Relaxed structures: Cd4SSeTe2

In Cd4SSeTe2, one S atom in 4 was replaced by Cl or Sb. All runs used one cell of 32 atoms, in which the atoms and the lattice relaxed.

Cl substituting for S in Cd4SSeTe2 (Pm), 1 in 4, relaxed in PBEsol:
32
Lattice="-7.1909 0 -7.7074 7.1872 0 -7.6955 -7.1891 -8.9035 -0.0059" pbc="T T T"
Cd -3.494 -4.422 -12.856
Se -0.872 0.001 -12.786
Te -4.493 -6.678 -11.583
Cd -7.322 -6.678 -11.471
Te -4.522 -2.227 -11.523
Cd -0.159 -2.223 -11.46
Cl -0.902 -6.678 -9.087
Cd -10.568 -6.678 -8.998
S -8.045 -6.678 -8.995
Cd -3.553 -6.678 -8.995
Cd -3.392 -2.206 -8.988
S -0.865 -2.154 -8.983
Cd 3.797 -2.246 -8.983
Cd -7.343 -8.864 -7.798
Cd -7.343 -4.491 -7.798
Te -11.698 -8.892 -7.744
Te 2.681 -4.464 -7.732
Te -4.489 -4.424 -7.714
Te 2.7 -0.027 -7.708
Cd -0.106 -4.15 -7.606
Cd -7.295 -0.301 -7.612
Se -8.05 -4.408 -5.18
Cd -3.493 -0.03 -5.155
Se -0.861 -0.044 -5.174
Cd -3.504 -4.45 -5.118
Se -0.87 -4.453 -5.085
Cd 3.685 -0.001 -5.112
Cd -7.328 -6.678 -4.045
Te -4.533 -6.678 -3.821
Te -4.52 -2.224 -3.821
Cd -0.157 -2.229 -3.758
S -0.864 -2.298 -1.281

Sb substituting for S in Cd4SSeTe2 (Pm), 1 in 4, spin-polarized, relaxed in PBEsol:
32
Lattice="-7.2743 0 -7.6706 7.2365 0 -7.6268 -7.2554 -8.8274 -0.0219" pbc="T T T"
Cd -3.518 -4.419 -12.734
Se -0.905 -0.065 -12.703
Cd -7.51 -6.621 -11.463
Te -4.688 -6.621 -11.516
Te -4.582 -2.208 -11.439
Cd -0.154 -2.247 -11.371
S -8.187 -6.621 -8.966
Cd -3.621 -6.621 -8.964
Cd -10.732 -6.621 -8.949
Sb -0.897 -6.621 -8.895
Cd -3.396 -2.236 -8.923
S -0.882 -2.175 -8.913
Cd 3.86 -2.177 -8.901
Cd -7.468 -8.812 -7.787
Cd -7.468 -4.429 -7.787
Te -4.642 -4.387 -7.669
Te -4.518 -0.039 -7.659
Te 2.737 -4.375 -7.637
Cd -0.109 -4.309 -7.648
Cd 7.146 -0.104 -7.626
Te 2.613 -0.027 -7.647
Se -8.132 -4.391 -5.187
Se -0.876 -0.022 -5.165
Cd -10.754 -8.822 -5.107
Cd -3.506 -4.392 -5.134
Se -0.887 -4.349 -5.054
Cd 3.749 -0.021 -5.112
Cd -7.382 -6.621 -3.912
Te -4.533 -6.621 -3.848
Te -4.563 -2.206 -3.79
Cd -0.135 -2.167 -3.722
S -0.863 -2.239 -1.265
